Relaxed structures: Mg2HgSeTe2

One point defect at a time was put into strained Mg2HgSeTe2: Mg vacancy; Hg-on-Mg antisite; Mg-on-Hg antisite. The perfect cell has 30 atoms. Its lattice was held, and the atoms relaxed.

Mg2HgSeTe2 (I-4m2), under +2.4% of biaxial strain in the (001) plane (on the ordered crystal's own axes), relaxed in PBEsol (VASP):
{"group": "I-4m2", "cell": {"a": 4.613, "c": 17.689}, "sites": [["Hg", "2a", 0, 0, 0], ["Mg", "4e", 0, 0, 0.3207], ["Se", "2d", 0, 0.5, 0.75], ["Te", "4f", 0, 0.5, 0.0917]]}

A neutral Mg vacancy in Mg2HgSeTe2 (I-4m2), under +2.4% of biaxial strain in the (001) plane (on the ordered crystal's own axes), 30-atom cell, spin-polarized, relaxed in PBEsol (VASP):
29
Lattice="4.6131 -9.2262 0 9.2262 4.6131 0 -2.3066 -6.9197 8.8445" pbc="T T T"
Hg 4.592 -4.486 0.075
Hg 0.021 -0.127 0.075
Hg 4.602 -0.124 0.088
Hg 9.238 0.124 0.088
Te 4.613 -6.92 1.558
Te 9.273 -6.92 1.589
Te 9.179 -2.306 1.589
Te 0.345 -2.307 1.791
Te 4.268 -2.306 1.791
Mg 11.652 -6.929 3.079
Mg 6.801 -2.297 3.079
Mg 2.303 -6.979 3.171
Mg 6.923 -6.86 3.171
Se 2.335 -9.28 4.412
Se 6.928 -9.114 4.378
Se 2.298 -4.725 4.378
Se 6.892 -4.56 4.412
Se 6.92 0 4.374
Mg 4.679 -9.219 5.629
Mg 9.196 -9.231 5.605
Mg 0.03 -4.608 5.605
Mg 4.547 -4.62 5.629
Mg 9.226 -4.613 5.642
Te 4.573 -11.525 7.231
Te 9.266 -11.541 7.231
Te 0.019 -6.922 7.232
Te 9.207 -6.918 7.232
Te 4.613 -6.92 7.297
Hg 6.92 -11.533 8.795

A neutral Hg-on-Mg antisite in Mg2HgSeTe2 (I-4m2), under +2.4% of biaxial strain in the (001) plane (on the ordered crystal's own axes), 30-atom cell, relaxed in PBEsol (VASP):
30
Lattice="4.6131 -9.2262 0 9.2262 4.6131 0 -2.3066 -6.9197 8.8445" pbc="T T T"
Hg 9.226 -4.613 0.02
Te 4.613 -6.92 1.631
Te 9.226 -6.92 1.635
Te 4.677 -2.304 1.571
Te 9.226 -2.306 1.635
Te 9.163 2.304 1.571
Hg 2.307 -2.307 3.014
Mg 2.309 -6.928 3.187
Mg 6.917 -6.911 3.187
Mg 11.519 -6.927 3.207
Mg 6.934 -2.299 3.207
Se 2.304 -9.236 4.436
Se 6.922 -4.603 4.436
Se 6.916 -9.184 4.46
Se 2.311 -4.655 4.46
Se 6.92 0 4.45
Mg 4.614 -9.236 5.675
Mg 9.214 -9.228 5.679
Mg 0.013 -4.611 5.679
Mg 4.612 -4.604 5.675
Mg 9.226 -4.613 5.685
Te 4.627 -11.537 7.228
Te 9.212 -11.529 7.228
Te -0.004 -6.918 7.229
Te 4.613 -6.92 7.211
Te 9.23 -6.921 7.229
Hg 2.317 -11.56 8.828
Hg 11.522 -11.506 8.828
Hg 2.31 -6.891 8.827
Hg 6.916 -6.948 8.827

A neutral Mg-on-Hg antisite in Mg2HgSeTe2 (I-4m2), under +2.4% of biaxial strain in the (001) plane (on the ordered crystal's own axes), 30-atom cell, relaxed in PBEsol (VASP):
{"group": "I-4", "cell": {"a": 10.315, "c": 17.689}, "sites": [["Hg", "8g", 0.1011, 0.6999, 0.5003], ["Mg", "2a", 0, 0, 0], ["Mg", "4e", 0, 0, 0.3208], ["Mg", "8g", 0.0988, 0.7001, 0.1791], ["Mg", "8g", 0.1007, 0.7004, 0.8207], ["Se", "2c", 0, 0.5, 0.25], ["Se", "8g", 0.1001, 0.1999, 0.7501], ["Te", "4f", 0, 0.5, 0.5919], ["Te", "8g", 0.0991, 0.1975, 0.0908], ["Te", "8g", 0.0993, 0.2008, 0.4083]]}
